Relaxed structures: PdNi5Te6Se2

Biaxial strain was applied to PdNi5Te6Se2 in the (0001) plane. Positive strain is tensile. Indices refer to the conventional cell of the ordered crystal (R3m). The atoms and the rest of the lattice relaxed, so that the only stress is the imposed one.

PdNi5Te6Se2 (R3m), -1% biaxial strain in the (0001) plane, relaxed in r2SCAN (VASP):
{"group": "R3m", "cell": {"a": 7.355, "c": 18.794}, "sites": [["Ni", "3a", 0, 0, 0.0159], ["Ni", "3a", 0, 0, 0.3757], ["Ni", "9b", 0.0026, 0.5013, 0.8749], ["Pd", "3a", 0, 0, 0.7323], ["Se", "3a", 0, 0, 0.1407], ["Se", "3a", 0, 0, 0.6022], ["Te", "9b", 0.026, 0.513, 0.1281], ["Te", "9b", 0.1751, 0.3503, 0.958]]}

PdNi5Te6Se2 (R3m), -1% biaxial strain in the (0001) plane, relaxed in PBEsol (VASP):
{"group": "R3m", "cell": {"a": 7.278, "c": 18.63}, "sites": [["Ni", "3a", 0, 0, 0.6241], ["Ni", "3a", 0, 0, 0.9832], ["Ni", "9b", 0.1687, 0.3374, 0.4584], ["Pd", "3a", 0, 0, 0.269], ["Se", "3a", 0, 0, 0.3987], ["Se", "3a", 0, 0, 0.8588], ["Te", "9b", 0.017, 0.5085, 0.3753], ["Te", "9b", 0.1792, 0.3583, 0.205]]}

PdNi5Te6Se2 (R3m), +1% biaxial strain in the (0001) plane, relaxed in r2SCAN (VASP):
{"group": "R3m", "cell": {"a": 7.503, "c": 18.416}, "sites": [["Ni", "3a", 0, 0, 0.0133], ["Ni", "3a", 0, 0, 0.375], ["Ni", "9b", 0.0017, 0.5008, 0.8751], ["Pd", "3a", 0, 0, 0.7365], ["Se", "3a", 0, 0, 0.1403], ["Se", "3a", 0, 0, 0.6033], ["Te", "9b", 0.0281, 0.514, 0.1281], ["Te", "9b", 0.1753, 0.3506, 0.9574]]}

PdNi5Te6Se2 (R3m), +1% biaxial strain in the (0001) plane, relaxed in PBEsol (VASP):
{"group": "R3m", "cell": {"a": 7.426, "c": 18.227}, "sites": [["Ni", "3a", 0, 0, 0.014], ["Ni", "3a", 0, 0, 0.3749], ["Ni", "9b", 0.0028, 0.5014, 0.8751], ["Pd", "3a", 0, 0, 0.7354], ["Se", "3a", 0, 0, 0.1413], ["Se", "3a", 0, 0, 0.6024], ["Te", "9b", 0.0275, 0.5137, 0.1282], ["Te", "9b", 0.1752, 0.3504, 0.9574]]}

PdNi5Te6Se2 (R3m), +2% biaxial strain in the (0001) plane, relaxed in r2SCAN (VASP):
{"group": "R3m", "cell": {"a": 7.578, "c": 18.242}, "sites": [["Ni", "3a", 0, 0, 0.6253], ["Ni", "3a", 0, 0, 0.9881], ["Ni", "9b", 0.1672, 0.3345, 0.4582], ["Pd", "3a", 0, 0, 0.2614], ["Se", "3a", 0, 0, 0.396], ["Se", "3a", 0, 0, 0.86], ["Te", "9b", 0.0174, 0.5087, 0.3763], ["Te", "9b", 0.1812, 0.3624, 0.2052]]}

PdNi5Te6Se2 (R3m), +2% biaxial strain in the (0001) plane, relaxed in PBEsol (VASP):
{"group": "R3m", "cell": {"a": 7.499, "c": 18.031}, "sites": [["Ni", "3a", 0, 0, 0.6256], ["Ni", "3a", 0, 0, 0.9874], ["Ni", "9b", 0.1678, 0.3355, 0.4582], ["Pd", "3a", 0, 0, 0.2623], ["Se", "3a", 0, 0, 0.397], ["Se", "3a", 0, 0, 0.8589], ["Te", "9b", 0.017, 0.5085, 0.3763], ["Te", "9b", 0.1809, 0.3619, 0.2052]]}

PdNi5Te6Se2 (R3m), +2% biaxial strain in the (0001) plane, other dimensions held, relaxed in r2SCAN (VASP):
{"group": "R3m", "cell": {"a": 7.578, "c": 18.598}, "sites": [["Ni", "3a", 0, 0, 0.6249], ["Ni", "3a", 0, 0, 0.987], ["Ni", "9b", 0.1672, 0.3344, 0.4583], ["Pd", "3a", 0, 0, 0.263], ["Se", "3a", 0, 0, 0.3965], ["Se", "3a", 0, 0, 0.8597], ["Te", "9b", 0.0184, 0.5092, 0.3761], ["Te", "9b", 0.1812, 0.3624, 0.2052]]}

PdNi5Te6Se2 (R3m), +2% biaxial strain in the (0001) plane, other dimensions held, relaxed in PBEsol (VASP):
{"group": "R3m", "cell": {"a": 7.499, "c": 18.424}, "sites": [["Ni", "3a", 0, 0, 0.0137], ["Ni", "3a", 0, 0, 0.3749], ["Ni", "9b", 0.0021, 0.5011, 0.8751], ["Pd", "3a", 0, 0, 0.736], ["Se", "3a", 0, 0, 0.1413], ["Se", "3a", 0, 0, 0.6026], ["Te", "9b", 0.0287, 0.5143, 0.1282], ["Te", "9b", 0.1759, 0.3518, 0.9572]]}
